Relaxed structures: CoAg

In CoAg, every Ag atom was replaced by Mn, Cu or Pt. Each began in the structure of CoAg, and the atoms and the lattice relaxed within its symmetry.

CoPt (P-6m2), held on the lattice of CoAg, spin-polarized, relaxed in PBEsol:
{"group": "P-6m2", "cell": {"a": 2.666, "c": 4.483}, "sites": [["Co", "1a", 0, 0, 0], ["Pt", "1f", "2/3", "1/3", 0.5]]}
